Relaxed structures: TaCo2NiSi5

The outermost plane of Co on both faces of a (11-20) film of TaCo2NiSi5 was replaced by Ru, Ir or Pt. The film has 36 atoms in its cell. They relaxed, at the in-plane lattice that an earlier step gave it.

A (11-20) film of TaCo2NiSi5, about 8 Å thick (on the ordered crystal's own axes), relaxed in PBEsol:
36
Lattice="9.5905 0 0 0 6.5934 0 0 0 18.7109" pbc="T T F"
Ta 4.004 1.222 6.381
Si 2.299 3.244 6.411
Ni 3.14 5.538 6.456
Co 6.458 1.128 6.609
Si 7.289 3.241 6.636
Co 9.578 3.292 6.587
Si 0.875 5.422 6.586
Si 5.58 5.661 6.626
Si 8.735 1.152 6.698
Ta 3.994 4.353 8.32
Ni 3.132 2.116 8.406
Si 0.764 2.185 8.376
Si 5.646 2.176 8.406
Co 6.404 4.422 8.399
Si 8.775 4.388 8.408
Co 0.032 6.557 8.447
Si 2.323 6.55 8.366
Si 7.287 6.584 8.452
Co 6.404 1.125 10.312
Si 8.775 1.091 10.303
Co 0.032 3.26 10.264
Si 2.323 3.253 10.345
Si 7.287 3.287 10.259
Ni 3.132 5.413 10.305
Si 0.764 5.481 10.335
Si 5.646 5.473 10.304
Ta 3.994 1.057 10.391
Si 8.735 4.449 12.013
Si 0.875 2.126 12.125
Si 5.58 2.365 12.085
Co 6.458 4.425 12.102
Si 7.289 6.538 12.075
Co 9.578 6.589 12.124
Ni 3.14 2.241 12.255
Ta 4.004 4.519 12.33
Si 2.299 6.54 12.3

A (11-20) film of TaCo2NiSi5, about 8 Å thick (on the ordered crystal's own axes), relaxed in r2SCAN:
36
Lattice="9.5905 0 0 0 6.5934 0 0 0 18.7109" pbc="T T F"
Ta 3.997 1.226 6.366
Si 2.296 3.249 6.41
Ni 3.143 5.538 6.459
Co 6.457 1.128 6.6
Si 7.285 3.234 6.636
Co 9.571 3.295 6.577
Si 0.886 5.424 6.585
Si 5.588 5.662 6.624
Si 8.731 1.153 6.704
Ta 3.996 4.352 8.322
Ni 3.13 2.116 8.401
Si 0.76 2.19 8.368
Si 5.657 2.174 8.399
Co 6.407 4.418 8.401
Si 8.774 4.383 8.404
Co 0.033 6.557 8.447
Si 2.315 6.551 8.366
Si 7.291 6.582 8.444
Co 6.407 1.121 10.31
Si 8.774 1.087 10.307
Co 0.033 3.26 10.264
Si 2.315 3.254 10.344
Si 7.291 3.285 10.267
Ni 3.13 5.412 10.31
Si 0.76 5.486 10.343
Si 5.657 5.471 10.312
Ta 3.996 1.056 10.389
Si 8.731 4.45 12.007
Si 0.886 2.127 12.126
Si 5.588 2.365 12.087
Co 6.457 4.425 12.111
Si 7.285 6.531 12.075
Co 9.571 6.591 12.134
Ni 3.143 2.241 12.252
Ta 3.997 4.523 12.345
Si 2.296 6.545 12.301

A (11-20) film of TaCo2NiSi5, about 8 Å thick (on the ordered crystal's own axes), with Ru for the outermost Co, relaxed in PBEsol:
36
Lattice="9.5905 0 0 0 6.5934 0 0 0 18.9505" pbc="T T F"
Ta 4.04 1.237 6.524
Ru 6.639 1.313 6.545
Ru 9.4 3.1 6.506
Si 2.302 3.229 6.488
Si 7.039 3.683 6.548
Si 8.992 0.74 6.594
Ni 3.136 5.532 6.566
Si 5.656 5.647 6.618
Si 0.834 5.339 6.674
Si 0.709 2.095 8.443
Ta 4.013 4.412 8.447
Si 7.274 0.056 8.545
Ni 3.13 2.157 8.508
Si 5.69 2.272 8.487
Si 8.745 4.291 8.491
Si 2.307 6.565 8.494
Co 6.389 4.52 8.595
Co 0.02 6.452 8.629
Co 0.02 3.155 10.321
Co 6.389 1.223 10.355
Si 7.274 3.353 10.405
Ni 3.13 5.454 10.443
Si 8.745 0.994 10.459
Ta 4.013 1.115 10.504
Si 2.307 3.268 10.457
Si 0.709 5.392 10.508
Si 5.69 5.568 10.463
Si 0.834 2.042 12.276
Si 5.656 2.35 12.332
Si 7.039 0.386 12.403
Ni 3.136 2.235 12.385
Si 8.992 4.036 12.357
Ta 4.04 4.533 12.427
Ru 6.639 4.61 12.406
Ru 9.4 6.397 12.444
Si 2.302 6.525 12.462

A (11-20) film of TaCo2NiSi5, about 8 Å thick (on the ordered crystal's own axes), with Ru for the outermost Co, relaxed in r2SCAN:
36
Lattice="9.5905 0 0 0 6.5934 0 0 0 18.9505" pbc="T T F"
Ta 4.027 1.239 6.517
Ru 6.635 1.311 6.532
Ru 9.401 3.102 6.484
Si 2.306 3.237 6.481
Si 7.032 3.682 6.548
Si 8.992 0.741 6.606
Ni 3.135 5.528 6.566
Si 5.664 5.636 6.606
Si 0.838 5.351 6.68
Si 0.704 2.105 8.432
Ta 4.016 4.412 8.447
Si 7.274 0.054 8.542
Ni 3.127 2.155 8.503
Si 5.703 2.265 8.482
Si 8.748 4.284 8.484
Si 2.299 6.564 8.495
Co 6.393 4.516 8.597
Co 0.019 6.454 8.633
Co 0.019 3.157 10.318
Co 6.393 1.22 10.353
Si 7.274 3.351 10.409
Ni 3.127 5.451 10.447
Si 8.748 0.988 10.466
Ta 4.016 1.115 10.503
Si 2.299 3.268 10.456
Si 0.704 5.402 10.518
Si 5.703 5.562 10.468
Si 0.838 2.054 12.27
Si 5.664 2.339 12.344
Si 8.992 4.038 12.344
Si 7.032 0.386 12.402
Ni 3.135 2.231 12.384
Ta 4.027 4.535 12.434
Ru 6.635 4.608 12.419
Ru 9.401 6.399 12.466
Si 2.306 6.534 12.47

A (11-20) film of TaCo2NiSi5, about 8 Å thick (on the ordered crystal's own axes), with Ir for the outermost Co, relaxed in PBEsol:
36
Lattice="9.5905 0 0 0 6.5934 0 0 0 18.9505" pbc="T T F"
Si 2.318 3.18 6.439
Ta 4.014 1.211 6.525
Si 7.018 3.693 6.493
Si 9.03 0.73 6.563
Ir 6.669 1.306 6.604
Ir 9.382 3.122 6.58
Ni 3.104 5.508 6.555
Si 5.66 5.625 6.606
Si 0.802 5.345 6.652
Si 0.744 2.072 8.495
Ni 3.142 2.175 8.498
Si 5.663 2.305 8.518
Ta 3.999 4.433 8.453
Si 8.722 4.358 8.54
Si 2.317 6.58 8.479
Si 7.315 0.009 8.581
Co 6.375 4.512 8.599
Co 0.039 6.473 8.629
Co 0.039 3.177 10.321
Si 8.722 1.061 10.411
Co 6.375 1.215 10.351
Si 7.315 3.306 10.37
Si 5.663 5.602 10.433
Ta 3.999 1.137 10.498
Si 2.317 3.283 10.471
Si 0.744 5.369 10.455
Ni 3.142 5.472 10.452
Si 0.802 2.048 12.298
Si 5.66 2.329 12.344
Ir 6.669 4.603 12.346
Ni 3.104 2.211 12.395
Si 9.03 4.026 12.387
Ta 4.014 4.508 12.426
Ir 9.382 6.419 12.371
Si 7.018 0.397 12.458
Si 2.318 6.476 12.512

A (11-20) film of TaCo2NiSi5, about 8 Å thick (on the ordered crystal's own axes), with Ir for the outermost Co, relaxed in r2SCAN:
36
Lattice="9.5905 0 0 0 6.5934 0 0 0 18.9505" pbc="T T F"
Si 2.317 3.184 6.438
Ta 4.004 1.212 6.515
Si 7.018 3.693 6.496
Si 9.034 0.732 6.565
Ir 6.668 1.305 6.599
Ir 9.383 3.127 6.573
Ni 3.099 5.504 6.556
Si 5.673 5.618 6.601
Si 0.796 5.354 6.65
Si 0.741 2.076 8.492
Ni 3.143 2.17 8.495
Si 5.675 2.301 8.516
Ta 4 4.432 8.452
Si 8.725 4.36 8.539
Si 2.306 6.579 8.481
Si 7.319 0.004 8.582
Co 6.377 4.509 8.6
Co 0.037 6.477 8.63
Co 0.037 3.18 10.321
Si 8.725 1.063 10.411
Co 6.377 1.212 10.351
Si 7.319 3.3 10.368
Si 5.675 5.598 10.435
Ta 4 1.135 10.499
Si 2.306 3.282 10.469
Si 0.741 5.372 10.459
Ni 3.143 5.467 10.456
Si 0.796 2.057 12.3
Si 5.673 2.322 12.35
Ni 3.099 2.208 12.395
Si 9.034 4.029 12.386
Ta 4.004 4.509 12.436
Ir 6.668 4.601 12.352
Ir 9.383 6.424 12.377
Si 7.018 0.396 12.454
Si 2.317 6.481 12.513

A (11-20) film of TaCo2NiSi5, about 8 Å thick (on the ordered crystal's own axes), with Pt for the outermost Co, relaxed in PBEsol:
36
Lattice="9.5905 0 0 0 6.5934 0 0 0 18.9505" pbc="T T F"
Si 2.431 3.224 6.424
Ta 3.895 1.149 6.471
Si 0.837 5.663 6.548
Si 8.924 0.963 6.647
Pt 6.501 1.124 6.598
Pt 9.571 3.365 6.57
Si 7.101 3.511 6.553
Si 5.595 5.44 6.558
Ni 3.114 5.483 6.554
Si 0.784 2.119 8.512
Ni 3.135 2.111 8.49
Si 5.629 2.239 8.535
Ta 3.995 4.374 8.466
Si 2.32 6.52 8.488
Co 6.388 4.43 8.598
Si 8.719 4.424 8.561
Co 0.045 6.544 8.648
Si 7.331 6.546 8.59
Co 0.045 3.248 10.303
Co 6.388 1.133 10.353
Si 8.719 1.127 10.389
Si 7.331 3.249 10.36
Si 0.784 5.415 10.438
Si 5.629 5.536 10.416
Ta 3.995 1.078 10.485
Si 2.32 3.223 10.463
Ni 3.135 5.408 10.461
Si 8.924 4.26 12.303
Pt 9.571 0.069 12.381
Si 7.101 0.215 12.398
Si 5.595 2.144 12.392
Ni 3.114 2.186 12.396
Si 0.837 2.366 12.403
Pt 6.501 4.42 12.353
Ta 3.895 4.446 12.48
Si 2.431 6.521 12.526

A (11-20) film of TaCo2NiSi5, about 8 Å thick (on the ordered crystal's own axes), with Pt for the outermost Co, relaxed in r2SCAN:
36
Lattice="9.5905 0 0 0 6.5934 0 0 0 18.9505" pbc="T T F"
Si 2.426 3.224 6.427
Ta 3.884 1.149 6.456
Si 5.605 5.435 6.544
Pt 6.496 1.124 6.592
Pt 9.563 3.364 6.567
Si 7.093 3.516 6.555
Ni 3.106 5.481 6.553
Si 0.829 5.664 6.55
Si 8.926 0.954 6.653
Si 0.787 2.118 8.508
Ni 3.139 2.109 8.487
Si 5.646 2.242 8.533
Ta 3.998 4.375 8.462
Si 2.314 6.522 8.487
Co 6.393 4.435 8.598
Si 8.72 4.425 8.559
Si 7.341 6.548 8.592
Co 0.048 6.545 8.653
Co 0.048 3.249 10.297
Co 6.393 1.138 10.352
Si 8.72 1.129 10.391
Si 7.341 3.252 10.359
Si 0.787 5.415 10.442
Si 5.646 5.539 10.417
Ta 3.998 1.078 10.488
Si 2.314 3.225 10.464
Ni 3.139 5.406 10.463
Si 8.926 4.25 12.298
Pt 9.563 0.067 12.384
Si 7.093 0.219 12.396
Si 5.605 2.138 12.406
Ni 3.106 2.185 12.398
Si 0.829 2.368 12.4
Pt 6.496 4.42 12.359
Ta 3.884 4.446 12.494
Si 2.426 6.52 12.524
